Cubic SrCaAgBi from first principles

This crystal was derived from SrCaAgSb (F-43m) by replacing Sb by Bi.

The geometry is from r2SCAN (VASP, 450 eV cutoff) under symmetry constraints. Single-point runs followed with the hybrid HSE06 (VASP). Values from PBEsol (VASP) and the machine-learned potential MACE-MPA-0 follow a separate relaxation.

Computing times, on virtual CPUs of a shared AMD EPYC server
Method | k-points | One run
r2SCAN (VASP) | 7×7×7 | not given
r2SCAN (GPAW) | 7×7×7 | 2.1 min on 2 CPUs
PBEsol (VASP) | 7×7×7 | not given
B3PW91 (VASP) | 4×4×4 | not given
HSE06 (VASP) | 4×4×4 | not given
MACE-MPA-0 | n/a | under 1 s on 1 CPU
One run is the wall time to compute the 4-atom cell from scratch, at fixed geometry with those k-points, plus any analysis of its bands, orbitals and charges, which differs between methods.

Spin-orbit coupling is left out of the properties listed below, though the crystal holds Bi.

The crystal is cubic (F-43m). Its primitive cell in POSCAR format:
SrCaAgBi
1.0
0 3.9213 3.9213
3.9213 0 3.9213
3.9213 3.9213 0
Ca Sr Ag Bi
1 1 1 1
Direct
0.5 0.5 0.5
0 0 0
0.75 0.75 0.75
0.25 0.25 0.25

Property | Method and value
Band gap (eV) | r2SCAN gives 0.12, HSE06 gives 0.22
Formation energy (eV/atom) | r2SCAN gives −0.694, PBEsol gives −0.618, MACE-MPA-0 gives −0.609
Volume per atom (Å³) | r2SCAN gives 30.15, PBEsol gives 28.95, MACE-MPA-0 gives 30.72
Bulk modulus (GPa) | PBEsol gives 39, MACE-MPA-0 gives 30
Shear modulus (GPa) | PBEsol gives 23, MACE-MPA-0 gives 13
Debye temperature from elasticity (K) | PBEsol gives 204, MACE-MPA-0 gives 157
Highest TO phonon at Γ (cm⁻¹) | r2SCAN gives 143, PBEsol gives 145, MACE-MPA-0 gives 127

At 0 K, r2SCAN finds no imaginary vibration at the zone centre.